Monoclinic Fe3NiO6 from first principles

The starting structure is that of CrAl3O6 (Pc), with Al replaced by Fe, and Cr replaced by Ni.

VASP relaxed the atoms and the lattice in PBE+U, with PBE PAW potentials (O, Fe_pv, Ni_pv), a 520 eV cutoff, Gaussian smearing of 0.05 eV, U = 5.3 eV on Fe d, U = 6.2 eV on Ni d and 4×5×3 k-points along the computed cell's own vectors. r2SCAN was run once at that geometry, with no U, from the same starting spins. The spins are collinear and spin–orbit coupling is left out, so no moment has an orbital part. An atom's moment is the part within a sphere round it, so the atoms' moments needn't add up to the cell's. In a test, such moments on V to Ni lay typically 0.2 to 0.4 μB from measured ordered moments. In a test, a search of spin orders like the one below ended with antiparallel spins for three in four known antiferromagnets, and with parallel ones for seven in eight ferromagnets.

Computing times, on virtual CPUs of a shared Intel Xeon server
Method | k-points | Work | Runs | Total CPU time
PBE+U (VASP) | 4×5×3 | 1 cell of 20 atoms, relaxed | 26 | 12 h
r2SCAN (VASP) | 4×5×3 | 1 cell of 20 atoms, fixed geometry | 1 | 80 min
A total includes any relaxation, mostly from another method's geometry, and further runs for band edges, spin states, other properties or references, whose cells and meshes can differ.

The PBE+U formation energy is against the pure elements, each relaxed by the same method but with no U on Fe or Ni. It includes the fitted corrections of Wang et al. (2021) that the Materials Project uses: −0.687 eV for each O, −2.256 eV for each Fe and −2.541 eV for each Ni. In a test on known compounds, such values lay typically 0.05 eV per atom from measured enthalpies, and over 0.18 in one case of ten. It doesn't show whether the crystal is stable against other compounds.

The crystal is monoclinic (Pc). Its 20-atom cell in extended XYZ format, in Å:
20
Lattice="5.4456 0 -0.0176 0 5.0328 0 -0.7688 0 7.5299" pbc="T T T"
O 2.849 3.241 6.765
O 4.18 4.345 4.47
O 0.12 4.2 6.803
O 1.404 3.345 4.49
O 2.097 0.934 5.629
O -0.503 1.485 5.672
O 2.482 4.098 1.864
O 3.233 1.792 3
O 4.565 0.688 0.705
O 0.504 0.832 3.038
O -0.118 3.547 1.907
O 1.788 1.688 0.725
Fe 1.008 2.512 6.44
Fe 3.635 4.988 6.397
Fe 0.583 5.032 4.852
Fe 1.392 2.521 2.675
Fe 4.02 0.045 2.632
Fe 0.967 0.001 1.087
Ni 3.366 2.507 4.877
Ni 3.75 2.525 1.112

Spin moments in μB, in the same order of atoms:
PBE+U: −0.07 −0.03 −0.03 −0.03 −0.05 −0.10 0.05 0.07 0.03 0.03 0.10 0.03 4.16 −4.22 4.02 −4.16 4.22 −4.02 −1.75 1.75
r2SCAN: −0.06 −0.01 −0.02 −0.01 −0.03 −0.07 0.03 0.06 0.01 0.02 0.07 0.01 3.88 −3.96 3.63 −3.88 3.96 −3.63 −1.63 1.63

Property | Method and value
Net spin moment of the 20-atom cell | PBE+U gives 0.00 μB, r2SCAN gives 0.00 μB
Formation energy | PBE+U gives −1.502 eV/atom
Volume | PBE+U gives 10.31 Å³ per atom

In PBE+U the state given has antiparallel spins that cancel, and a gap at the computed k-points. Its spins started with sizes of 5 μB on Fe and 1 μB on Ni. The crystal was first relaxed from a start with parallel spins, and two other patterns of signs were then tried at that geometry. The lower lay 102 meV per atom of Fe or Ni below the first state, so it was relaxed in its turn and is the one given. The first had parallel spins, with a net moment of 32.00 μB for this cell. An order that wasn't tried may lie lower. The relaxation kept the symmetry of the atoms and their starting spins. Any distortions of under 0.02 Å were then averaged out.